Relaxed structures: Pb2STe

In Pb2STe, every Pb atom was replaced by Mg, Ge, Cd or Sn. Each began in the structure of Pb2STe, and the atoms and the lattice relaxed within its symmetry.

Ge2STe (P4/mmm), unstable to distortion according to a learned potential, relaxed in PBE (GPAW):
{"group": "P4/mmm", "cell": {"a": 4.068, "c": 5.756}, "sites": [["Ge", "1a", 0, 0, 0], ["Ge", "1d", 0.5, 0.5, 0.5], ["S", "1b", 0, 0, 0.5], ["Te", "1c", 0.5, 0.5, 0]]}

Cd2STe (P4/mmm), unstable to distortion according to a learned potential, relaxed in PBE (GPAW):
{"group": "P4/mmm", "cell": {"a": 4.12, "c": 5.837}, "sites": [["Cd", "1a", 0, 0, 0], ["Cd", "1d", 0.5, 0.5, 0.5], ["S", "1b", 0, 0, 0.5], ["Te", "1c", 0.5, 0.5, 0]]}
